Relaxed structures: PdSe

Films of PdSe with (10-10) faces were cut to different thicknesses. Each has the bulk's composition, and bare surfaces. The in-plane lattice was held at the bulk's, and all atoms relaxed.

The (10-10) surface of PdSe (P63/mmc), 6.6 Å film, relaxed in PBEsol (Quantum ESPRESSO):
8
Lattice="3.8253 0 0 0 5.6424 0 0 0 18.5224" pbc="T T F"
Se 0 1.411 6.618
Pd 1.913 0.018 7.639
Pd 1.913 2.804 7.639
Se 0 4.232 8.532
Se 1.913 1.41 9.99
Pd 0 2.838 10.883
Pd 0 5.624 10.883
Se 1.913 4.231 11.904

The (10-10) surface of PdSe (P63/mmc), 9.9 Å film, relaxed in PBEsol (Quantum ESPRESSO):
12
Lattice="3.8253 0 0 0 5.6424 0 0 0 21.8358" pbc="T T F"
Se 0 1.408 6.588
Pd 1.913 0.003 7.612
Pd 1.913 2.814 7.614
Se 0 4.231 8.579
Se 1.913 1.411 9.896
Pd 0 0 10.918
Pd 0 2.821 10.918
Se 1.913 4.232 11.939
Se 0 1.412 13.257
Pd 1.913 2.829 14.222
Pd 1.913 5.64 14.223
Se 0 4.234 15.248

The (10-10) surface of PdSe (P63/mmc), 13.3 Å film, relaxed in PBEsol (Quantum ESPRESSO):
16
Lattice="3.8253 0 0 0 5.6424 0 0 0 25.1493" pbc="T T F"
Se 0 1.408 6.594
Pd 1.913 0.003 7.614
Pd 1.913 2.814 7.613
Se 0 4.23 8.59
Se 1.913 1.409 9.877
Pd 0 2.823 10.901
Pd 0 5.638 10.903
Se 1.913 4.231 11.991
Se 0 1.411 13.158
Pd 1.913 0.004 14.247
Pd 1.913 2.819 14.248
Se 0 4.234 15.272
Se 1.913 1.413 16.56
Pd 0 2.829 17.536
Pd 0 5.639 17.536
Se 1.913 4.234 18.555
